Relaxed structures from a DFT study of interstitial Cl in Al2O3 (R-3c)

They can include metastable forms and reference structures, such as a clean host or a free molecule. Learned potentials proposed many of the starting structures, and made any amorphous part.

A periodic cell (Al32ClO48, charge +1), relaxed in r2SCAN:
81
Lattice="-4.7595 -8.2436 0 -9.5189 0 0 -4.7595 -2.7479 -8.6638" pbc="T T T"
Al -14.387 -7.992 -8.471
Al -9.502 -8.238 -8.427
Al -7.134 -4.176 -8.419
Al -11.916 -4.127 -8.427
Cl -13.597 -10.225 -8.152
O -8.618 -9.622 -7.591
O -11.205 -8.389 -7.614
O -15.991 -8.345 -7.635
O -8.807 -6.803 -7.569
O -13.545 -6.629 -7.617
O -10.993 -5.509 -7.585
O -6.228 -5.509 -7.584
O -13.574 -4.194 -7.603
O -6.422 -2.631 -7.609
O -8.803 -4.363 -7.533
O -11.236 -2.685 -7.512
O -13.601 -8.968 -7.103
Al -4.775 -2.748 -6.752
Al -11.923 -6.863 -6.748
Al -7.15 -6.885 -6.739
Al -9.705 -3.014 -6.51
Al -16.699 -9.638 -6.257
Al -14.295 -5.483 -6.265
Al -11.877 -9.592 -6.188
Al -9.52 -5.615 -6.249
O -10.25 -9.745 -5.424
O -7.875 -8.15 -5.425
O -15.198 -6.904 -5.449
O -10.459 -6.918 -5.425
O -12.654 -5.616 -5.423
O -7.871 -5.64 -5.408
O -5.524 -4.017 -5.427
O -12.853 -2.772 -5.412
O -8.114 -2.759 -5.444
O -15.084 -9.832 -5.343
O -12.595 -8.112 -5.34
O -10.281 -4.159 -5.326
Al -14.294 -8.271 -4.591
Al -9.52 -8.266 -4.596
Al -11.958 -4.153 -4.553
Al -7.162 -4.138 -4.582
Al -11.913 -6.875 -4.08
Al -7.139 -6.886 -4.106
Al -4.782 -2.762 -4.105
Al -9.547 -2.753 -3.995
O -10.985 -8.267 -3.268
O -6.22 -8.256 -3.268
O -13.559 -6.987 -3.258
O -8.803 -6.985 -3.278
O -11.213 -5.381 -3.256
O -3.869 -4.121 -3.254
O -6.43 -2.864 -3.265
O -4.05 -1.276 -3.279
O -6.427 -5.4 -3.248
O -8.607 -4.131 -3.246
O -11.202 -2.882 -3.234
O -8.793 -1.272 -3.243
Al -9.554 -5.508 -2.451
Al -4.759 -5.496 -2.433
Al -7.135 -1.381 -2.406
Al -2.396 -1.396 -2.446
Al -14.257 -8.257 -1.966
Al -9.564 -8.24 -2.017
Al -11.928 -4.115 -1.927
Al -7.151 -4.116 -1.937
O -7.839 -8.388 -1.204
O -10.365 -6.697 -1.217
O -12.626 -8.361 -1.093
O -5.416 -6.759 -1.133
O -12.843 -5.472 -1.093
O -8.086 -5.493 -1.076
O -10.258 -4.157 -1.116
O -5.515 -4.246 -1.082
O -7.865 -2.62 -1.103
O -3.129 -2.64 -1.076
O -10.452 -1.356 -1.101
O -5.667 -1.351 -1.07
Al -6.978 -6.837 -0.392
Al -11.938 -6.856 -0.274
Al -9.507 -2.66 -0.256
Al -4.781 -2.767 -0.238

A periodic cell (Al32ClO48, atomic moments summing to 0.9 μB), relaxed in r2SCAN:
81
Lattice="-4.7595 -8.2436 0 -9.5189 0 0 -4.7595 -2.7479 -8.6638" pbc="T T T"
Al -14.222 -8.298 -8.469
Al -9.494 -8.299 -8.417
Al -7.116 -4.174 -8.411
Al -11.86 -4.147 -8.396
O -11.155 -2.537 -7.772
O -11.014 -5.697 -7.723
O -13.316 -9.659 -7.581
O -8.586 -9.653 -7.568
O -15.865 -8.414 -7.636
O -11.142 -8.441 -7.577
O -13.543 -6.815 -7.578
O -8.758 -6.814 -7.614
O -6.171 -5.556 -7.595
O -8.808 -4.26 -7.609
O -13.508 -4.267 -7.545
O -6.392 -2.707 -7.549
Al -7.073 -7.02 -6.878
Al -9.546 -2.735 -6.831
Al -11.927 -6.993 -6.749
Al -4.732 -2.781 -6.712
Al -16.639 -9.679 -6.29
Al -9.851 -5.436 -6.319
Al -11.873 -9.682 -6.244
Al -14.247 -5.538 -6.226
O -10.856 -3.911 -6.199
Cl -7.846 -5.529 -5.473
O -14.982 -9.818 -5.424
O -10.23 -9.758 -5.396
O -12.609 -8.203 -5.415
O -7.815 -8.172 -5.433
O -15.154 -6.949 -5.407
O -10.46 -6.933 -5.446
O -12.608 -5.682 -5.388
O -5.434 -4.029 -5.375
O -8.041 -2.771 -5.36
O -12.826 -2.726 -5.38
O -9.946 -4.464 -4.659
Al -14.229 -8.333 -4.577
Al -9.484 -8.257 -4.594
Al -11.84 -4.151 -4.599
Al -6.966 -3.926 -4.371
Al -11.886 -6.916 -4.065
Al -4.636 -2.732 -4.065
Al -7.01 -6.989 -3.995
Al -9.449 -2.807 -4.002
O -8.717 -6.994 -3.274
O -10.923 -8.276 -3.249
O -6.153 -8.339 -3.224
O -13.538 -7.041 -3.246
O -6.331 -5.421 -3.229
O -3.786 -4.146 -3.245
O -11.139 -2.889 -3.222
O -6.261 -2.819 -3.173
O -8.733 -1.304 -3.236
O -3.96 -1.253 -3.234
O -11.234 -5.524 -3.089
O -8.404 -4.078 -3.081
Al -9.482 -5.511 -2.45
Al -4.698 -5.534 -2.405
Al -7.085 -1.381 -2.365
Al -2.335 -1.433 -2.369
Al -14.242 -8.293 -1.915
Al -9.47 -8.274 -1.925
Al -11.861 -4.178 -1.929
Al -7.086 -4.163 -1.795
O -12.601 -8.383 -1.114
O -7.82 -8.399 -1.075
O -10.169 -6.783 -1.113
O -5.456 -6.819 -1.075
O -12.808 -5.531 -1.065
O -10.196 -4.265 -1.092
O -5.429 -4.3 -1.091
O -3.068 -2.683 -1.077
O -7.828 -2.642 -1.051
O -10.4 -1.416 -1.06
O -5.631 -1.402 -1.068
O -8 -5.551 -1.045
Al -11.858 -6.889 -0.325
Al -4.717 -2.815 -0.258
Al -7.091 -6.933 -0.223
Al -9.476 -2.783 -0.227

A periodic cell (Al32ClO48, atomic moments summing to 0.9 μB), relaxed in r2SCAN:
81
Lattice="-4.7595 -8.2436 0 -9.5189 0 0 -4.7595 -2.7479 -8.6638" pbc="T T T"
Al -7.283 -3.841 -8.573
Al -14.23 -8.211 -8.381
Al -9.527 -8.156 -8.367
Al -11.877 -4.086 -8.388
O -13.309 -9.588 -7.559
O -8.562 -9.571 -7.57
O -11.164 -8.31 -7.561
O -13.551 -4.217 -7.561
O -8.807 -4.138 -7.588
O -6.386 -2.572 -7.591
O -13.525 -6.703 -7.536
Cl -6.382 -5.461 -7.501
O -11.023 -5.422 -7.528
O -11.154 -2.639 -7.54
O -15.78 -8.473 -7.445
O -9.061 -6.658 -7.302
Al -7.411 -7.217 -6.859
Al -11.859 -6.837 -6.691
Al -9.487 -2.702 -6.704
Al -4.743 -2.72 -6.726
Al -16.593 -9.694 -6.206
Al -11.881 -9.585 -6.236
Al -14.158 -5.511 -6.088
Al -9.541 -5.429 -6.103
O -14.966 -9.738 -5.354
O -10.227 -9.71 -5.406
O -7.869 -8.18 -5.4
O -12.611 -8.116 -5.408
O -15.172 -6.858 -5.361
O -5.445 -3.992 -5.369
O -10.226 -3.94 -5.371
O -12.794 -2.754 -5.381
O -8.018 -2.724 -5.396
O -10.465 -6.853 -5.332
O -12.564 -5.569 -5.332
O -7.9 -5.565 -5.299
Al -14.257 -8.232 -4.567
Al -9.521 -8.222 -4.537
Al -11.844 -4.085 -4.473
Al -7.117 -4.093 -4.54
Al -7.105 -6.821 -4.112
Al -4.724 -2.724 -4.064
Al -11.863 -6.831 -4.028
Al -9.48 -2.718 -4.044
O -13.568 -7.008 -3.314
O -11.05 -5.322 -3.294
O -4.021 -1.217 -3.254
O -10.966 -8.214 -3.2
O -6.206 -8.216 -3.244
O -8.764 -6.951 -3.244
O -6.37 -5.348 -3.217
O -8.546 -4.065 -3.203
O -3.804 -4.086 -3.194
O -11.138 -2.822 -3.206
O -6.361 -2.829 -3.228
O -8.754 -1.247 -3.211
Al -2.36 -1.336 -2.456
Al -9.473 -5.452 -2.395
Al -4.72 -5.512 -2.434
Al -7.101 -1.355 -2.376
Al -14.249 -8.206 -1.919
Al -9.506 -8.186 -1.924
Al -7.07 -4.091 -1.918
Al -11.909 -4.097 -1.79
O -12.605 -5.91 -1.586
O -7.843 -8.183 -1.132
O -5.434 -6.696 -1.058
O -8.021 -5.419 -1.056
O -10.188 -4.182 -1.05
O -5.426 -4.203 -1.052
O -7.785 -2.618 -1.075
O -3.14 -2.442 -1.11
O -10.423 -1.313 -1.072
O -5.652 -1.319 -1.059
O -12.616 -8.393 -1.038
O -10.18 -6.718 -1.042
Al -9.39 -2.688 -0.318
Al -11.852 -6.882 -0.24
Al -7.092 -6.747 -0.232
Al -4.768 -2.688 -0.171
O -3.095 -4.67 -0.15

A periodic cell (Al32ClO48, charge -1), relaxed in r2SCAN:
81
Lattice="-4.7595 -8.2436 0 -9.5189 0 0 -4.7595 -2.7479 -8.6638" pbc="T T T"
Al -14.216 -8.293 -8.54
Al -9.489 -8.305 -8.417
Al -7.118 -4.175 -8.412
Al -11.769 -4.138 -8.171
O -15.892 -10.667 -7.815
O -15.853 -8.366 -7.672
O -10.975 -5.802 -7.721
O -13.323 -9.669 -7.583
O -8.597 -9.65 -7.562
O -11.132 -8.469 -7.558
O -13.544 -6.82 -7.59
O -8.726 -6.838 -7.63
O -6.162 -5.545 -7.598
O -8.801 -4.259 -7.596
O -13.512 -4.262 -7.529
O -6.394 -2.72 -7.543
Al -7.069 -7.007 -6.891
Al -9.594 -2.749 -6.851
Al -11.931 -7.026 -6.753
Al -4.736 -2.774 -6.704
O -10.977 -3.982 -6.355
Al -16.644 -9.662 -6.327
Al -11.889 -9.708 -6.243
Al -14.25 -5.544 -6.233
Al -9.915 -5.395 -6.21
Cl -7.845 -5.504 -5.489
O -14.994 -9.847 -5.434
O -10.236 -9.765 -5.39
O -12.625 -8.227 -5.416
O -7.815 -8.17 -5.442
O -15.161 -6.958 -5.416
O -10.474 -6.955 -5.422
O -12.625 -5.71 -5.393
O -5.432 -4.031 -5.37
O -12.824 -2.711 -5.382
O -8.039 -2.785 -5.343
Al -11.798 -4.15 -4.677
Al -14.245 -8.358 -4.575
Al -9.483 -8.268 -4.587
O -9.947 -4.535 -4.521
Al -6.944 -3.919 -4.335
Al -11.915 -6.947 -4.063
Al -4.624 -2.726 -4.056
Al -7.006 -6.986 -4.004
Al -9.437 -2.842 -3.994
O -13.566 -7.055 -3.259
O -8.719 -6.978 -3.297
O -3.793 -4.14 -3.253
O -10.925 -8.289 -3.236
O -6.162 -8.347 -3.232
O -6.318 -5.431 -3.243
O -11.148 -2.878 -3.228
O -6.228 -2.795 -3.152
O -8.739 -1.318 -3.226
O -3.957 -1.24 -3.231
O -11.334 -5.571 -3.069
O -8.327 -4.034 -3.046
Al -9.546 -5.424 -2.672
Al -4.697 -5.534 -2.41
Al -2.337 -1.43 -2.366
Al -7.08 -1.383 -2.29
Al -11.877 -4.171 -1.952
Al -14.233 -8.291 -1.916
Al -9.471 -8.251 -1.918
Al -7.08 -4.152 -1.742
O -10.155 -6.749 -1.16
O -12.604 -8.355 -1.12
O -7.815 -8.393 -1.077
O -5.458 -6.827 -1.074
O -12.821 -5.522 -1.072
O -5.413 -4.305 -1.095
O -10.184 -4.235 -1.149
O -3.068 -2.679 -1.074
O -10.398 -1.408 -1.06
O -7.959 -5.544 -1.018
O -7.799 -2.622 -1.005
O -5.613 -1.388 -1.017
Al -11.839 -6.866 -0.384
Al -7.088 -6.93 -0.217
Al -9.454 -2.77 -0.234
Al -4.708 -2.829 -0.22

A periodic cell (Al32ClO48, charge +1), relaxed in r2SCAN:
81
Lattice="-4.7595 -8.2436 0 -9.5189 0 0 -4.7595 -2.7479 -8.6638" pbc="T T T"
Al -11.9 -4.156 -8.452
Al -14.225 -8.297 -8.447
Al -9.492 -8.313 -8.428
Al -7.105 -4.175 -8.418
O -11.04 -5.66 -7.751
O -8.795 -4.279 -7.654
O -11.154 -2.642 -7.676
O -13.305 -9.65 -7.585
O -8.57 -9.665 -7.565
O -15.862 -8.452 -7.607
O -11.136 -8.422 -7.578
O -13.553 -6.812 -7.571
O -8.765 -6.818 -7.617
O -6.186 -5.562 -7.582
O -13.519 -4.277 -7.554
O -6.389 -2.699 -7.553
Al -7.053 -7.033 -6.853
Al -9.482 -2.738 -6.832
Al -11.944 -6.975 -6.75
Al -4.729 -2.789 -6.723
Al -9.74 -5.604 -6.528
Al -16.63 -9.696 -6.259
Al -11.854 -9.664 -6.249
Al -14.255 -5.528 -6.228
O -10.608 -4.027 -6.044
O -10.445 -6.906 -5.463
O -14.976 -9.826 -5.405
O -10.209 -9.76 -5.402
O -12.603 -8.187 -5.417
O -7.816 -8.174 -5.429
O -15.17 -6.936 -5.404
O -12.606 -5.662 -5.388
Cl -7.891 -5.518 -5.449
O -5.439 -4.023 -5.375
O -12.788 -2.777 -5.378
O -8.042 -2.759 -5.379
O -10.015 -4.316 -4.73
Al -14.228 -8.306 -4.579
Al -9.482 -8.254 -4.592
Al -11.911 -4.175 -4.499
Al -6.984 -3.91 -4.393
Al -11.88 -6.908 -4.073
Al -4.65 -2.728 -4.072
Al -7.019 -6.987 -3.972
Al -9.464 -2.73 -3.97
O -10.922 -8.26 -3.265
O -8.727 -6.996 -3.256
O -6.148 -8.335 -3.221
O -13.533 -7.023 -3.248
O -6.355 -5.408 -3.23
O -3.803 -4.145 -3.226
O -11.148 -2.881 -3.192
O -6.287 -2.817 -3.183
O -8.724 -1.27 -3.231
O -3.965 -1.258 -3.241
O -11.202 -5.486 -3.124
O -8.477 -4.09 -3.119
Al -9.48 -5.528 -2.39
Al -4.712 -5.536 -2.399
Al -7.082 -1.363 -2.388
Al -2.342 -1.423 -2.367
Al -14.24 -8.285 -1.908
Al -9.467 -8.266 -1.934
Al -11.857 -4.18 -1.892
Al -7.107 -4.164 -1.827
O -12.597 -8.384 -1.097
O -7.822 -8.396 -1.08
O -10.185 -6.801 -1.087
O -5.458 -6.813 -1.076
O -12.796 -5.541 -1.054
O -8.013 -5.548 -1.051
O -10.207 -4.279 -1.063
O -5.441 -4.297 -1.103
O -3.066 -2.683 -1.084
O -7.849 -2.646 -1.078
O -10.401 -1.415 -1.057
O -5.646 -1.392 -1.104
Al -4.727 -2.789 -0.361
Al -11.856 -6.916 -0.27
Al -7.093 -6.929 -0.227
Al -9.487 -2.789 -0.225

A periodic cell (Al32ClO48, charge +5), relaxed in r2SCAN:
81
Lattice="-4.7595 -8.2436 0 -9.5189 0 0 -4.7595 -2.7479 -8.6638" pbc="T T T"
Al -9.493 -8.265 -8.428
Al -14.258 -8.191 -8.428
Al -7.18 -4.111 -8.428
O -13.354 -9.594 -7.638
O -8.6 -9.632 -7.552
O -15.901 -8.333 -7.555
O -11.16 -8.345 -7.637
O -8.794 -6.77 -7.556
O -13.52 -6.734 -7.552
O -6.235 -5.463 -7.555
O -8.809 -4.2 -7.55
O -6.416 -2.625 -7.638
O -10.958 -5.492 -7.513
O -13.564 -4.227 -7.511
O -11.167 -2.602 -7.512
Al -11.896 -4.108 -6.864
Al -11.856 -6.908 -6.763
Al -9.49 -2.673 -6.764
Al -4.823 -2.742 -6.763
Al -7.136 -6.857 -6.743
Al -11.896 -9.604 -6.537
Al -16.64 -9.558 -6.217
Al -14.325 -5.492 -6.217
Al -9.484 -5.52 -6.217
O -12.579 -5.501 -5.465
O -10.352 -4.006 -5.467
O -12.76 -2.823 -5.466
O -14.99 -9.733 -5.408
O -10.37 -9.696 -5.36
O -12.582 -8.241 -5.36
O -7.862 -8.117 -5.413
O -15.203 -6.854 -5.413
O -10.459 -6.862 -5.408
O -7.865 -5.601 -5.412
O -5.481 -3.978 -5.408
O -7.978 -2.637 -5.359
Al -14.331 -8.212 -4.607
Al -9.474 -8.193 -4.607
Al -7.126 -4.164 -4.607
Al -11.896 -4.109 -4.338
Al -7.137 -6.856 -4.093
Al -11.861 -6.79 -4.068
Al -4.72 -2.797 -4.068
Al -9.591 -2.736 -4.068
Al -7.136 -1.36 -4.089
O -10.976 -8.215 -3.306
O -6.237 -8.248 -3.272
O -13.523 -6.984 -3.273
O -8.792 -6.939 -3.27
O -6.382 -5.379 -3.271
O -8.591 -4.079 -3.274
O -6.396 -2.85 -3.305
O -8.8 -1.255 -3.305
O -4.055 -1.26 -3.274
O -11.16 -5.356 -3.201
O -3.828 -4.121 -3.202
O -11.183 -2.844 -3.201
Al -4.725 -5.511 -2.4
Al -9.508 -5.441 -2.4
Al -2.418 -1.373 -2.399
Al -14.384 -8.24 -2.023
Al -9.472 -8.133 -2.023
Al -7.076 -4.197 -2.022
Al -11.897 -4.109 -1.792
Cl -7.136 -1.362 -1.579
O -7.894 -8.354 -1.12
O -10.26 -6.763 -1.087
O -5.463 -6.765 -1.122
O -8.055 -5.453 -1.121
O -5.493 -4.202 -1.086
O -10.418 -1.366 -1.085
O -12.657 -8.437 -0.988
O -12.806 -5.528 -1.045
O -10.214 -4.189 -1.045
O -7.775 -2.608 -0.993
O -3.151 -2.612 -1.046
O -5.737 -1.292 -0.99
Al -7.137 -6.857 -0.378
Al -11.829 -6.807 -0.126
Al -4.748 -2.818 -0.126
Al -9.593 -2.702 -0.124

A periodic cell (Al32ClO48, charge +2, atomic moments summing to 0.9 μB), relaxed in r2SCAN:
81
Lattice="-4.7595 -8.2436 0 -9.5189 0 0 -4.7595 -2.7479 -8.6638" pbc="T T T"
Al -11.891 -4.134 -8.453
Al -14.302 -8.258 -8.447
Al -7.12 -4.149 -8.431
O -13.395 -9.628 -7.582
O -8.599 -9.648 -7.555
O -15.955 -8.358 -7.607
O -13.578 -6.776 -7.605
O -10.985 -5.505 -7.559
O -6.201 -5.505 -7.599
O -13.541 -4.27 -7.618
O -8.782 -4.24 -7.581
O -11.177 -2.648 -7.603
O -11.242 -8.391 -7.466
O -8.781 -6.746 -7.547
O -6.472 -2.695 -7.483
Al -9.525 -8.255 -6.898
Al -11.975 -6.853 -6.767
Al -7.094 -6.847 -6.779
Al -9.538 -2.761 -6.76
Al -4.758 -2.832 -6.8
Al -16.627 -9.676 -6.296
Al -14.287 -5.509 -6.307
Al -9.498 -5.454 -6.256
Al -11.969 -9.646 -6.22
O -10.201 -9.62 -5.501
O -7.994 -8.172 -5.532
O -10.352 -6.974 -5.512
O -12.82 -2.76 -5.451
O -15.019 -9.747 -5.44
O -12.641 -8.141 -5.405
O -15.221 -6.889 -5.437
O -12.636 -5.64 -5.421
O -7.854 -5.618 -5.423
O -10.243 -4.011 -5.441
O -5.466 -4.012 -5.437
O -8.098 -2.76 -5.421
Al -14.302 -8.286 -4.614
Al -11.868 -4.118 -4.628
Al -7.138 -4.103 -4.629
Al -9.496 -8.245 -4.382
Al -11.886 -6.918 -4.122
Al -7.131 -6.849 -4.11
Al -9.51 -2.768 -4.105
Al -4.738 -2.721 -4.147
O -11.112 -5.415 -3.363
O -6.42 -2.801 -3.374
O -6.244 -8.263 -3.303
O -13.557 -7.067 -3.313
O -6.377 -5.358 -3.327
O -8.582 -4.146 -3.276
O -3.771 -4.06 -3.344
O -11.15 -2.859 -3.277
O -8.783 -1.291 -3.277
O -10.959 -8.232 -3.243
O -8.751 -6.993 -3.242
O -4.033 -1.275 -3.243
Al -4.631 -5.488 -2.922
Al -9.51 -5.515 -2.424
Al -7.115 -1.38 -2.421
Al -2.381 -1.384 -2.412
Al -14.249 -8.385 -1.978
Al -11.829 -4.064 -1.973
Al -7.194 -4.081 -2.002
Al -9.517 -8.248 -1.839
O -12.579 -5.586 -1.374
O -5.537 -3.837 -1.255
O -12.622 -8.375 -1.112
O -7.883 -8.403 -1.06
O -10.227 -6.756 -1.086
O -8.002 -5.515 -1.092
O -10.209 -4.254 -1.123
O -3.097 -2.664 -1.08
O -7.878 -2.629 -1.125
O -10.453 -1.454 -1.122
O -5.685 -1.343 -1.065
O -5.545 -7.242 -0.876
Cl -5.213 -5.547 -0.906
Al -11.927 -6.876 -0.268
Al -9.506 -2.774 -0.281
Al -7.221 -6.948 -0.161
Al -4.725 -2.686 -0.197

A periodic cell (Al32ClO48, charge +2, atomic moments summing to 0.9 μB), relaxed in r2SCAN:
81
Lattice="-4.7595 -8.2436 0 -9.5189 0 0 -4.7595 -2.7479 -8.6638" pbc="T T T"
Al -9.527 -8.251 -8.433
Al -14.277 -8.219 -8.435
Al -7.146 -4.119 -8.443
O -13.35 -9.599 -7.6
O -11.178 -8.353 -7.601
O -15.925 -8.331 -7.573
O -8.785 -6.752 -7.577
O -10.939 -5.509 -7.55
O -6.215 -5.481 -7.575
O -6.422 -2.62 -7.607
O -8.645 -9.548 -7.451
O -13.553 -6.795 -7.491
O -13.587 -4.236 -7.526
O -8.766 -4.194 -7.525
O -11.158 -2.546 -7.494
Al -11.89 -4.101 -7.053
Al -11.868 -6.9 -6.775
Al -7.133 -6.852 -6.753
Al -4.817 -2.734 -6.759
Al -9.484 -2.681 -6.743
Al -11.897 -9.603 -6.425
Al -14.326 -5.504 -6.256
Al -9.469 -5.508 -6.259
Al -16.651 -9.538 -6.228
O -12.575 -5.51 -5.498
O -10.35 -4.006 -5.509
O -12.759 -2.825 -5.498
O -14.999 -9.716 -5.399
O -7.846 -8.083 -5.418
O -10.44 -6.851 -5.437
O -15.207 -6.85 -5.409
O -7.856 -5.599 -5.427
O -5.484 -3.993 -5.418
O -10.351 -9.713 -5.34
O -12.58 -8.217 -5.324
O -8.01 -2.65 -5.339
Al -14.324 -8.202 -4.578
Al -9.463 -8.194 -4.608
Al -7.132 -4.163 -4.58
Al -11.896 -4.108 -4.411
Al -11.865 -6.8 -4.094
Al -7.134 -6.849 -4.083
Al -4.726 -2.786 -4.076
Al -9.568 -2.733 -4.062
Al -7.135 -1.351 -3.785
O -3.953 -1.264 -3.385
O -10.914 -8.184 -3.342
O -6.224 -8.231 -3.26
O -8.779 -6.962 -3.262
O -13.536 -6.936 -3.313
O -6.408 -5.369 -3.261
O -8.635 -4.137 -3.341
O -6.402 -2.889 -3.312
O -8.829 -1.231 -3.286
O -11.165 -5.363 -3.236
O -3.827 -4.12 -3.229
O -11.171 -2.861 -3.235
Al -9.506 -5.479 -2.401
Al -4.761 -5.496 -2.393
Al -2.39 -1.38 -2.403
Al -14.364 -8.231 -1.964
Al -9.476 -8.221 -1.989
Al -7.118 -4.12 -1.949
Al -11.891 -4.127 -1.833
O -5.272 -1.551 -1.28
O -7.853 -8.353 -1.12
O -10.274 -6.794 -1.086
O -5.537 -6.719 -1.125
O -12.834 -5.476 -1.052
O -8.085 -5.51 -1.118
O -10.256 -4.258 -1.055
O -5.488 -4.244 -1.077
O -8.031 -2.916 -1.08
O -10.456 -1.374 -1.095
Cl -6.959 -1.049 -1.088
O -3.061 -2.653 -1.048
O -12.994 -8.081 -0.894
Al -7.157 -6.861 -0.339
Al -11.909 -6.816 -0.184
Al -4.716 -2.811 -0.209
Al -9.538 -2.724 -0.224

A periodic cell (Al32ClO48, charge +4, atomic moments summing to 0.8 μB), relaxed in r2SCAN:
81
Lattice="-4.7595 -8.2436 0 -9.5189 0 0 -4.7595 -2.7479 -8.6638" pbc="T T T"
Al -9.506 -8.253 -8.429
Al -14.261 -8.21 -8.429
Al -7.162 -4.105 -8.429
O -13.347 -9.599 -7.622
O -11.166 -8.35 -7.622
O -15.909 -8.336 -7.562
O -8.792 -6.762 -7.563
O -6.228 -5.47 -7.562
O -6.416 -2.618 -7.622
O -8.615 -9.6 -7.516
O -13.541 -6.763 -7.517
O -10.963 -5.491 -7.542
O -13.561 -4.226 -7.54
O -8.772 -4.204 -7.514
O -11.166 -2.607 -7.54
Al -11.896 -4.108 -6.89
Al -11.861 -6.905 -6.77
Al -9.492 -2.68 -6.769
Al -4.817 -2.741 -6.768
Al -7.137 -6.857 -6.745
Al -11.896 -9.604 -6.48
Al -16.648 -9.549 -6.229
Al -14.327 -5.503 -6.228
Al -9.472 -5.516 -6.229
O -12.579 -5.493 -5.488
O -10.36 -4.01 -5.489
O -12.752 -2.826 -5.489
O -14.996 -9.734 -5.418
O -7.86 -8.108 -5.415
O -15.211 -6.856 -5.415
O -10.457 -6.855 -5.419
O -7.859 -5.607 -5.414
O -5.477 -3.982 -5.418
O -10.361 -9.704 -5.342
O -12.58 -8.228 -5.341
O -7.989 -2.641 -5.342
Al -14.332 -8.212 -4.604
Al -9.474 -8.192 -4.604
Al -7.126 -4.165 -4.604
Al -11.896 -4.108 -4.359
Al -7.137 -6.856 -4.089
Al -11.864 -6.8 -4.07
Al -4.725 -2.791 -4.069
Al -9.581 -2.733 -4.069
Al -7.137 -1.36 -3.971
O -10.957 -8.212 -3.304
O -6.234 -8.243 -3.269
O -13.538 -6.954 -3.306
O -8.79 -6.945 -3.269
O -6.388 -5.379 -3.269
O -8.612 -4.108 -3.308
O -6.401 -2.869 -3.303
O -4.02 -1.263 -3.308
O -8.812 -1.242 -3.303
O -11.166 -5.359 -3.212
O -3.827 -4.116 -3.211
O -11.177 -2.849 -3.212
Al -9.512 -5.455 -2.4
Al -4.737 -5.501 -2.4
Al -2.404 -1.37 -2.399
Al -14.365 -8.235 -2.013
Al -9.475 -8.151 -2.013
Al -7.09 -4.181 -2.012
Al -11.897 -4.108 -1.805
Cl -7.134 -1.361 -1.294
O -7.872 -8.349 -1.121
O -12.751 -8.179 -1.053
O -10.257 -6.758 -1.086
O -5.477 -6.749 -1.121
O -8.061 -5.472 -1.121
O -5.492 -4.205 -1.085
O -7.963 -2.815 -1.067
O -10.424 -1.363 -1.085
O -5.458 -1.336 -1.058
O -12.817 -5.501 -1.046
O -10.232 -4.212 -1.044
O -3.122 -2.616 -1.045
Al -7.137 -6.856 -0.359
Al -11.851 -6.806 -0.15
Al -4.736 -2.799 -0.149
Al -9.586 -2.72 -0.148
